Relaxed structures: InAuSb2

Films of InAuSb2 with (11-20) faces were cut to different thicknesses. Each has the bulk's composition, and bare surfaces. The in-plane lattice was held at the bulk's, and all atoms relaxed.

The (11-20) surface of InAuSb2 (P3m1), 4.3 Å film, relaxed in PBEsol (VASP):
8
Lattice="7.4085 0 0 0 7.818 0 0 0 15.1473" pbc="T T F"
Sb 3.589 1.143 5.83
Sb 1.283 5.054 6.794
Au 3.36 3.479 7.039
In 1.646 0.018 7.494
In 5.35 0.018 7.653
Au 7.064 3.479 8.109
Sb 4.988 5.054 8.354
Sb 7.293 1.143 9.317

The (11-20) surface of InAuSb2 (P3m1), 6.4 Å film, relaxed in PBEsol (VASP):
12
Lattice="7.4085 0 0 0 7.818 0 0 0 17.2946" pbc="T T F"
Sb 4.102 0.985 5.896
In 1.725 7.795 6.874
Au 3.513 3.286 6.966
Sb 1.411 4.923 7.204
In 4.652 0.411 8.647
Sb 7.355 1.257 8.647
Au 6.616 3.857 8.647
Sb 4.326 5.217 8.647
Sb 1.411 4.923 10.09
Au 3.513 3.286 10.328
In 1.725 7.795 10.42
Sb 4.102 0.985 11.398

The (11-20) surface of InAuSb2 (P3m1), 8.6 Å film, relaxed in PBEsol (VASP):
16
Lattice="7.4085 0 0 0 7.818 0 0 0 19.4419" pbc="T T F"
Sb 3.795 1.277 5.817
In 1.873 7.552 7.082
Au 3.727 3.217 7.655
Sb 1.497 4.742 7.734
In 4.932 0.363 8.2
Au 6.529 3.555 8.314
Sb 0.114 1.139 8.73
Sb 4.698 5.361 8.943
Sb 0.994 5.361 10.499
Sb 3.818 1.139 10.712
Au 2.825 3.555 11.128
In 1.227 0.363 11.241
Sb 5.202 4.742 11.707
Au 0.022 3.217 11.787
In 5.577 7.552 12.36
Sb 0.091 1.277 13.625
